Relaxed structures: TiAu

In TiAu, one Ti atom in 16 was replaced by Fe, Cu or In. All runs used one cell of 32 atoms, in which the atoms and the lattice relaxed.

TiAu (P4/nmm), relaxed in r2SCAN+rVV10:
{"group": "P4/nmm", "origin": 2, "cell": {"a": 3.311, "c": 6.066}, "sites": [["Au", "2c", 0.25, 0.25, 0.3611], ["Ti", "2c", 0.25, 0.25, 0.8642]]}

Fe substituting for Ti in TiAu (P4/nmm), 1 in 16, spin-polarized, relaxed in r2SCAN:
{"group": "I4mm", "cell": {"a": 9.402, "c": 12.138}, "sites": [["Au", "2a", 0, 0, 0.1972], ["Au", "2a", 0, 0, 0.6941], ["Au", "4b", 0, 0.5, 0.1939], ["Au", "8c", 0.2495, 0.2495, 0.1951], ["Au", "8d", 0, 0.2449, 0.0529], ["Au", "8d", 0, 0.2503, 0.5564], ["Fe", "2a", 0, 0, 0.9337], ["Ti", "2a", 0, 0, 0.4439], ["Ti", "4b", 0, 0.5, 0.4435], ["Ti", "8c", 0.2491, 0.2491, 0.4441], ["Ti", "8d", 0, 0.2485, 0.8081], ["Ti", "8d", 0, 0.2507, 0.3075]]}

Fe substituting for Ti in TiAu (P4/nmm), 1 in 16, spin-polarized, relaxed in PBEsol:
{"group": "I4mm", "cell": {"a": 9.33, "c": 11.985}, "sites": [["Au", "2a", 0, 0, 0.1978], ["Au", "2a", 0, 0, 0.6935], ["Au", "4b", 0, 0.5, 0.1931], ["Au", "8c", 0.2497, 0.2497, 0.195], ["Au", "8d", 0, 0.2417, 0.0526], ["Au", "8d", 0, 0.2498, 0.5574], ["Fe", "2a", 0, 0, 0.9231], ["Ti", "2a", 0, 0, 0.4434], ["Ti", "4b", 0, 0.5, 0.444], ["Ti", "8c", 0.2477, 0.2477, 0.4446], ["Ti", "8d", 0, 0.2482, 0.8096], ["Ti", "8d", 0, 0.251, 0.3079]]}

Fe substituting for Ti in TiAu (P4/nmm), 1 in 16, spin-polarized, relaxed in r2SCAN+rVV10:
{"group": "I4mm", "cell": {"a": 9.362, "c": 12.09}, "sites": [["Au", "2a", 0, 0, 0.1969], ["Au", "2a", 0, 0, 0.694], ["Au", "4b", 0, 0.5, 0.1934], ["Au", "8c", 0.2496, 0.2496, 0.1948], ["Au", "8d", 0, 0.2448, 0.0533], ["Au", "8d", 0, 0.2502, 0.5567], ["Fe", "2a", 0, 0, 0.9337], ["Ti", "2a", 0, 0, 0.4439], ["Ti", "4b", 0, 0.5, 0.4435], ["Ti", "8c", 0.249, 0.249, 0.4442], ["Ti", "8d", 0, 0.2487, 0.8082], ["Ti", "8d", 0, 0.2507, 0.3074]]}

Cu substituting for Ti in TiAu (P4/nmm), 1 in 16, relaxed in r2SCAN:
{"group": "I4mm", "cell": {"a": 9.414, "c": 12.094}, "sites": [["Au", "2a", 0, 0, 0.1984], ["Au", "2a", 0, 0, 0.697], ["Au", "4b", 0, 0.5, 0.1926], ["Au", "8c", 0.2491, 0.2491, 0.1955], ["Au", "8d", 0, 0.2417, 0.0509], ["Au", "8d", 0, 0.2491, 0.5579], ["Cu", "2a", 0, 0, 0.9225], ["Ti", "2a", 0, 0, 0.445], ["Ti", "4b", 0, 0.5, 0.4445], ["Ti", "8c", 0.2476, 0.2476, 0.4452], ["Ti", "8d", 0, 0.2505, 0.3078], ["Ti", "8d", 0, 0.2524, 0.8083]]}

Cu substituting for Ti in TiAu (P4/nmm), 1 in 16, relaxed in PBEsol:
{"group": "I4mm", "cell": {"a": 9.354, "c": 11.949}, "sites": [["Au", "2a", 0, 0, 0.1982], ["Au", "2a", 0, 0, 0.6968], ["Au", "4b", 0, 0.5, 0.192], ["Au", "8c", 0.2493, 0.2493, 0.1951], ["Au", "8d", 0, 0.2421, 0.0517], ["Au", "8d", 0, 0.2489, 0.558], ["Cu", "2a", 0, 0, 0.9238], ["Ti", "2a", 0, 0, 0.4444], ["Ti", "4b", 0, 0.5, 0.4441], ["Ti", "8c", 0.2477, 0.2477, 0.4448], ["Ti", "8d", 0, 0.2506, 0.3078], ["Ti", "8d", 0, 0.2521, 0.8088]]}

Cu substituting for Ti in TiAu (P4/nmm), 1 in 16, relaxed in r2SCAN+rVV10:
{"group": "I4mm", "cell": {"a": 9.375, "c": 12.045}, "sites": [["Au", "2a", 0, 0, 0.1981], ["Au", "2a", 0, 0, 0.6967], ["Au", "4b", 0, 0.5, 0.1921], ["Au", "8c", 0.2492, 0.2492, 0.1952], ["Au", "8d", 0, 0.2416, 0.0514], ["Au", "8d", 0, 0.2491, 0.5582], ["Cu", "2a", 0, 0, 0.9229], ["Ti", "2a", 0, 0, 0.4448], ["Ti", "4b", 0, 0.5, 0.4445], ["Ti", "8c", 0.2477, 0.2477, 0.4452], ["Ti", "8d", 0, 0.2506, 0.3077], ["Ti", "8d", 0, 0.2522, 0.8084]]}

In substituting for Ti in TiAu (P4/nmm), 1 in 16, relaxed in r2SCAN:
{"group": "I4mm", "cell": {"a": 9.444, "c": 12.19}, "sites": [["Au", "2a", 0, 0, 0.1964], ["Au", "2a", 0, 0, 0.6908], ["Au", "4b", 0, 0.5, 0.1951], ["Au", "8c", 0.2495, 0.2495, 0.195], ["Au", "8d", 0, 0.2504, 0.5554], ["Au", "8d", 0, 0.257, 0.057], ["In", "2a", 0, 0, 0.9396], ["Ti", "2a", 0, 0, 0.4449], ["Ti", "4b", 0, 0.5, 0.4409], ["Ti", "8c", 0.2497, 0.2497, 0.9442], ["Ti", "8d", 0, 0.249, 0.3074], ["Ti", "8d", 0, 0.2535, 0.8051]]}

In substituting for Ti in TiAu (P4/nmm), 1 in 16, relaxed in PBEsol:
{"group": "I4mm", "cell": {"a": 9.386, "c": 12.045}, "sites": [["Au", "2a", 0, 0, 0.1963], ["Au", "2a", 0, 0, 0.6904], ["Au", "4b", 0, 0.5, 0.1947], ["Au", "8c", 0.2495, 0.2495, 0.1947], ["Au", "8d", 0, 0.2505, 0.5558], ["Au", "8d", 0, 0.2569, 0.0574], ["In", "2a", 0, 0, 0.9395], ["Ti", "2a", 0, 0, 0.4448], ["Ti", "4b", 0, 0.5, 0.4405], ["Ti", "8c", 0.2498, 0.2498, 0.9438], ["Ti", "8d", 0, 0.249, 0.3076], ["Ti", "8d", 0, 0.2537, 0.8053]]}

In substituting for Ti in TiAu (P4/nmm), 1 in 16, relaxed in r2SCAN+rVV10:
{"group": "I4mm", "cell": {"a": 9.405, "c": 12.14}, "sites": [["Au", "2a", 0, 0, 0.196], ["Au", "2a", 0, 0, 0.6906], ["Au", "4b", 0, 0.5, 0.1947], ["Au", "8c", 0.2495, 0.2495, 0.1947], ["Au", "8d", 0, 0.2504, 0.5558], ["Au", "8d", 0, 0.2567, 0.0573], ["In", "2a", 0, 0, 0.9396], ["Ti", "2a", 0, 0, 0.445], ["Ti", "4b", 0, 0.5, 0.4409], ["Ti", "8c", 0.2497, 0.2497, 0.9442], ["Ti", "8d", 0, 0.249, 0.3073], ["Ti", "8d", 0, 0.2534, 0.8051]]}

In substituting for Ti in TiAu (P4/nmm), 1 in 16, relaxed in HSE06:
{"group": "I4mm", "cell": {"a": 9.35, "c": 12.345}, "sites": [["Au", "2a", 0, 0, 0.1958], ["Au", "2a", 0, 0, 0.6913], ["Au", "4b", 0, 0.5, 0.1943], ["Au", "8c", 0.2496, 0.2496, 0.1946], ["Au", "8d", 0, 0.2503, 0.556], ["Au", "8d", 0, 0.2562, 0.0574], ["In", "2a", 0, 0, 0.9382], ["Ti", "2a", 0, 0, 0.444], ["Ti", "4b", 0, 0.5, 0.4399], ["Ti", "8c", 0.2498, 0.2498, 0.4431], ["Ti", "8d", 0, 0.2489, 0.3084], ["Ti", "8d", 0, 0.2542, 0.8062]]}
